Relaxed structures: Ca4PSbO

Films of Ca4PSbO with (100) faces were cut to different thicknesses. Each has the bulk's composition, and bare surfaces. Indices refer to the conventional cell of the ordered crystal (I4mm). The in-plane lattice was held at the bulk's, and all atoms relaxed.

The (100) surface of Ca4PSbO (I4mm), 4.5 Å film, relaxed in PBEsol (VASP):
14
Lattice="15.8865 0 0 0 4.5339 0 0 0 15.267" pbc="T T F"
Ca 0.585 0 5.528
O 1.017 2.267 5.718
Ca 12.04 2.267 5.802
Sb 13.663 0 6.866
Ca 2.892 2.267 6.89
P 9.679 2.267 7.133
Ca 7.784 0 7.509
Ca 15.728 2.267 7.758
P 1.735 0 8.134
Ca 10.835 0 8.377
Sb 5.72 2.267 8.401
Ca 4.097 0 9.465
O 8.96 0 9.549
Ca 8.528 2.267 9.739

The (100) surface of Ca4PSbO (I4mm), 6.8 Å film, relaxed in PBEsol (VASP):
21
Lattice="15.8865 0 0 0 4.5339 0 0 0 17.5339" pbc="T T F"
Ca 8.118 0 6.258
Sb 5.726 2.267 6.309
Ca 0.186 0 6.403
O 0.581 2.267 6.516
P 9.931 2.267 6.752
Ca 12.547 2.267 6.751
Ca 2.799 2.267 6.963
P 2.094 0 8.767
Ca 5.473 0 8.767
O 7.878 0 8.767
Ca 10.255 0 8.767
Sb 13.67 0 8.767
Ca 0.057 2.267 8.767
Ca 7.889 2.267 8.767
Ca 2.799 2.267 10.571
P 9.931 2.267 10.782
Ca 12.547 2.267 10.783
O 0.581 2.267 11.018
Ca 0.186 0 11.131
Sb 5.726 2.267 11.225
Ca 8.118 0 11.276

The (100) surface of Ca4PSbO (I4mm), 9.1 Å film, relaxed in PBEsol (VASP):
28
Lattice="15.8865 0 0 0 4.5339 0 0 0 19.8009" pbc="T T F"
Ca 0.327 0 6.287
O 0.684 2.267 6.318
Ca 8.03 0 6.462
Sb 5.779 2.267 6.645
Ca 12.507 2.267 6.677
Ca 2.827 2.267 7.013
P 9.908 2.267 6.97
Sb 13.676 0 8.354
Ca 0.029 2.267 8.568
P 2.102 0 8.673
Ca 5.286 0 8.774
Ca 10.381 0 8.848
Ca 7.909 2.267 8.885
O 7.933 0 8.963
O 15.876 2.267 10.838
Ca 15.852 0 10.916
Ca 2.438 2.267 10.953
Ca 13.229 2.267 11.027
P 10.045 2.267 11.128
Ca 7.972 0 11.233
Sb 5.733 2.267 11.447
P 1.964 0 12.83
Ca 10.77 0 12.788
Ca 4.564 0 13.124
Sb 13.722 0 13.155
Ca 0.086 2.267 13.339
O 8.627 0 13.483
Ca 8.271 2.267 13.514

The (100) surface of Ca4PSbO (I4mm), 11.3 Å film, relaxed in PBEsol (VASP):
35
Lattice="15.8865 0 0 0 4.5339 0 0 0 22.0679" pbc="T T F"
Ca 8.132 0 6.277
Sb 5.744 2.267 6.341
Ca 0.281 0 6.417
O 0.652 2.267 6.525
P 9.989 2.267 6.83
Ca 12.609 2.267 6.755
Ca 2.829 2.267 7.129
Ca 5.351 0 8.689
O 7.942 0 8.719
Sb 13.653 0 8.674
Ca 0.052 2.267 8.745
Ca 7.907 2.267 8.692
P 2.104 0 8.836
Ca 10.347 0 8.785
Ca 0.084 0 11.034
Ca 7.944 0 11.034
O 0.235 2.267 11.034
Ca 2.613 2.267 11.034
Sb 5.663 2.267 11.034
P 9.963 2.267 11.034
Ca 12.788 2.267 11.034
P 2.104 0 13.232
O 7.942 0 13.349
Ca 10.347 0 13.283
Ca 0.052 2.267 13.323
Ca 5.351 0 13.379
Sb 13.653 0 13.394
Ca 7.907 2.267 13.376
Ca 2.829 2.267 14.939
P 9.989 2.267 15.238
Ca 12.609 2.267 15.313
O 0.652 2.267 15.543
Ca 0.281 0 15.651
Sb 5.744 2.267 15.727
Ca 8.132 0 15.791
